Relaxed structures: Sb4SSe2Te3

One point defect at a time was put into a sheet of Sb4SSe2Te3: Sb vacancy (next to 2 S, 3 Se and 1 Te); Te-on-Se antisite (6-fold site); Se vacancy (3-fold site). The perfect cell has 20 atoms. Its lattice was held, and the atoms relaxed.

A sheet of Sb4SSe2Te3, relaxed in PBEsol (VASP):
20
Lattice="7.0669 4.0925 0 -7.0669 4.0925 0 0 0 20.2898" pbc="T T F"
Se 1.19 2.046 6.512
Se 1.19 6.139 6.512
S -2.341 4.092 6.809
S 4.726 4.092 6.809
Sb -4.71 4.092 8.01
Sb 2.357 4.092 8.01
Sb -1.141 2.046 8.094
Sb -1.141 6.139 8.094
Se -7.063 4.092 9.945
Se 0.004 4.092 9.945
Te -3.53 2.046 10.023
Te -3.53 6.139 10.023
Sb 1.096 2.046 11.84
Sb 1.096 6.139 11.84
Sb -2.31 4.092 11.991
Sb 4.757 4.092 11.991
Te -4.758 4.092 13.606
Te 2.309 4.092 13.606
Te -1.168 2.046 13.798
Te -1.168 6.139 13.798

A neutral Sb vacancy (next to 2 S, 3 Se and 1 Te) in a sheet of Sb4SSe2Te3, 20-atom cell, relaxed in PBEsol (VASP):
19
Lattice="7.0669 4.0925 0 -7.0669 4.0925 0 0 0 20.2898" pbc="T T F"
Se 1.256 2.046 6.4
Se 1.12 6.139 6.546
S -2.49 3.95 6.681
S 4.577 4.235 6.681
Sb -1.424 2.046 7.846
Sb -4.708 4.002 7.783
Sb 2.358 4.183 7.783
Te -3.514 2.046 10.102
Te -3.36 6.139 10.071
Se -0.017 4.086 10.291
Se 7.05 4.099 10.291
Sb 1.205 2.046 11.802
Sb 1.114 6.139 11.95
Sb -2.274 4.106 11.997
Sb 4.793 4.079 11.997
Te -1.033 2.046 13.745
Te -4.722 4.122 13.698
Te 2.345 4.063 13.698
Te -1.148 6.139 13.82

A neutral Te-on-Se antisite (6-fold site) in a sheet of Sb4SSe2Te3, 20-atom cell, relaxed in PBEsol (VASP):
20
Lattice="7.0669 4.0925 0 -7.0669 4.0925 0 0 0 20.2898" pbc="T T F"
Se 1.19 2.052 6.489
Se 1.19 6.133 6.489
S -2.346 4.092 6.683
S 4.702 4.092 6.78
Sb -1.176 2.095 8.032
Sb -4.677 4.092 7.953
Sb 2.358 4.092 7.975
Sb -1.176 6.09 8.032
Se -0.01 4.092 9.921
Te 0 0 9.989
Te 3.53 2.054 10.008
Te 3.53 6.131 10.008
Sb 1.137 2.094 11.949
Sb -2.293 4.092 11.909
Sb 1.137 6.091 11.949
Sb 4.711 4.092 12.07
Te -4.713 4.092 13.618
Te -1.178 2.066 13.801
Te 2.328 4.092 13.801
Te -1.178 6.119 13.801

A neutral Se vacancy (3-fold site) in a sheet of Sb4SSe2Te3, 20-atom cell, relaxed in PBEsol (VASP):
19
Lattice="7.0669 4.0925 0 -7.0669 4.0925 0 0 0 20.2898" pbc="T T F"
Se 1.231 6.139 6.557
S -2.365 4.105 6.848
S 4.702 4.08 6.848
Sb 2.33 4.03 8.032
Sb -4.737 4.155 8.032
Sb -1.165 6.139 7.994
Sb -1.083 2.046 8.165
Se -0.001 0.019 9.942
Se -0.001 4.073 9.942
Te 3.515 6.139 9.929
Te -3.487 6.139 10.031
Sb 1.09 2.046 11.722
Sb 1.126 6.139 11.929
Sb -2.327 4.059 12.021
Sb 4.74 4.126 12.021
Te 2.286 4.032 13.605
Te -4.781 4.153 13.605
Te -1.087 2.046 13.791
Te -1.184 6.139 13.757
